Relaxed structures: Ti3VC2N2

A uniaxial stress strained Ti3VC2N2 along [0001]. Positive strain is tensile. Indices refer to the conventional cell of the ordered crystal (R-3m). The atoms and the rest of the lattice relaxed, so that the only stress is the imposed one.

Ti3VC2N2 (R-3m), -1.6% uniaxial strain along [0001], relaxed in PBE (VASP):
{"group": "R-3m", "cell": {"a": 3.015, "c": 28.951}, "sites": [["C", "6c", 0, 0, 0.1264], ["N", "6c", 0, 0, 0.3747], ["Ti", "3a", 0, 0, 0], ["Ti", "6c", 0, 0, 0.2482], ["V", "3b", 0, 0, 0.5]]}

Ti3VC2N2 (R-3m), -0.8% uniaxial strain along [0001], relaxed in PBE (VASP):
{"group": "R-3m", "cell": {"a": 3.009, "c": 29.187}, "sites": [["C", "6c", 0, 0, 0.1264], ["N", "6c", 0, 0, 0.3748], ["Ti", "3a", 0, 0, 0], ["Ti", "6c", 0, 0, 0.2482], ["V", "3b", 0, 0, 0.5]]}

Ti3VC2N2 (R-3m), +0.8% uniaxial strain along [0001], relaxed in PBE (VASP):
{"group": "R-3m", "cell": {"a": 2.998, "c": 29.657}, "sites": [["C", "6c", 0, 0, 0.1265], ["N", "6c", 0, 0, 0.3748], ["Ti", "3a", 0, 0, 0], ["Ti", "6c", 0, 0, 0.2483], ["V", "3b", 0, 0, 0.5]]}

Ti3VC2N2 (R-3m), +1.6% uniaxial strain along [0001], relaxed in PBE (VASP):
{"group": "R-3m", "cell": {"a": 2.992, "c": 29.893}, "sites": [["C", "6c", 0, 0, 0.1265], ["N", "6c", 0, 0, 0.3749], ["Ti", "3a", 0, 0, 0], ["Ti", "6c", 0, 0, 0.2483], ["V", "3b", 0, 0, 0.5]]}

Ti3VC2N2 (R-3m), +1.6% uniaxial strain along [0001], other dimensions held, relaxed in PBE (VASP):
{"group": "R-3m", "cell": {"a": 3.003, "c": 29.893}, "sites": [["C", "6c", 0, 0, 0.1264], ["N", "6c", 0, 0, 0.3748], ["Ti", "3a", 0, 0, 0], ["Ti", "6c", 0, 0, 0.2482], ["V", "3b", 0, 0, 0.5]]}
